Relaxed structures: Cs2SrMgBr6

The amount of La in Cs2SrMgBr6 was varied, by putting it in place of one Sr atom in cells of 70 and 40 atoms. In each cell the atoms and the lattice relaxed.

Cs2SrMgBr6 (Fm-3m), relaxed in r2SCAN:
{"group": "Fm-3m", "cell": {"a": 11.314}, "sites": [["Br", "24e", 0, 0, 0.2639], ["Cs", "8c", 0.25, 0.25, 0.25], ["Mg", "4b", 0, 0, 0.5], ["Sr", "4a", 0, 0, 0]]}

Cs2SrMgBr6 (Fm-3m), relaxed in PBEsol:
{"group": "Fm-3m", "cell": {"a": 11.191}, "sites": [["Br", "24e", 0, 0, 0.2634], ["Cs", "8c", 0.25, 0.25, 0.25], ["Mg", "4b", 0, 0, 0.5], ["Sr", "4a", 0, 0, 0]]}

La substituting for Sr in Cs2SrMgBr6 (Fm-3m), 14.3% La, spin-polarized, relaxed in r2SCAN:
{"group": "R-3", "cell": {"a": 21.158, "c": 19.635}, "sites": [["Br", "18f", 0.0044, 0.5073, 0.7549], ["Br", "18f", 0.0171, 0.4015, 0.0882], ["Br", "18f", 0.021, 0.909, 0.5786], ["Br", "18f", 0.0271, 0.9008, 0.0897], ["Br", "18f", 0.0311, 0.4081, 0.5786], ["Br", "18f", 0.064, 0.2115, 0.754], ["Br", "18f", 0.079, 0.2178, 0.2461], ["Cs", "6c", 0, 0, 0.2519], ["Cs", "18f", 0.0472, 0.8113, 0.9168], ["Cs", "18f", 0.0477, 0.8094, 0.4168], ["La", "3a", 0, 0, 0], ["Mg", "3b", 0, 0, 0.5], ["Mg", "18f", 0.0477, 0.8089, 0.1675], ["Sr", "18f", 0.048, 0.8096, 0.6667]]}

La substituting for Sr in Cs2SrMgBr6 (Fm-3m), 14.3% La, spin-polarized, relaxed in PBEsol:
{"group": "R-3", "cell": {"a": 20.946, "c": 19.43}, "sites": [["Br", "18f", 0.0054, 0.5073, 0.7537], ["Br", "18f", 0.0177, 0.4031, 0.0877], ["Br", "18f", 0.0219, 0.9093, 0.5788], ["Br", "18f", 0.0256, 0.9007, 0.088], ["Br", "18f", 0.031, 0.4078, 0.5787], ["Br", "18f", 0.0641, 0.2113, 0.7543], ["Br", "18f", 0.0775, 0.2163, 0.2448], ["Cs", "6c", 0, 0, 0.2535], ["Cs", "18f", 0.0476, 0.8095, 0.9162], ["Cs", "18f", 0.0477, 0.8096, 0.4169], ["La", "3a", 0, 0, 0], ["Mg", "3b", 0, 0, 0.5], ["Mg", "18f", 0.0479, 0.809, 0.1673], ["Sr", "18f", 0.048, 0.8097, 0.6669]]}

La substituting for Sr in Cs2SrMgBr6 (Fm-3m), 25% La, spin-polarized, relaxed in r2SCAN:
{"group": "Pm-3m", "cell": {"a": 11.324}, "sites": [["Br", "6e", 0, 0, 0.2645], ["Br", "6f", 0.2638, 0.5, 0.5], ["Br", "12h", 0, 0.2359, 0.5], ["Cs", "8g", 0.25, 0.25, 0.25], ["La", "1a", 0, 0, 0], ["Mg", "1b", 0.5, 0.5, 0.5], ["Mg", "3d", 0, 0, 0.5], ["Sr", "3c", 0, 0.5, 0.5]]}

La substituting for Sr in Cs2SrMgBr6 (Fm-3m), 25% La, spin-polarized, relaxed in PBEsol:
{"group": "Pm-3m", "cell": {"a": 11.208}, "sites": [["Br", "6e", 0, 0, 0.2622], ["Br", "6f", 0.2632, 0.5, 0.5], ["Br", "12h", 0, 0.2362, 0.5], ["Cs", "8g", 0.2515, 0.2515, 0.2515], ["La", "1a", 0, 0, 0], ["Mg", "1b", 0.5, 0.5, 0.5], ["Mg", "3d", 0, 0, 0.5], ["Sr", "3c", 0, 0.5, 0.5]]}
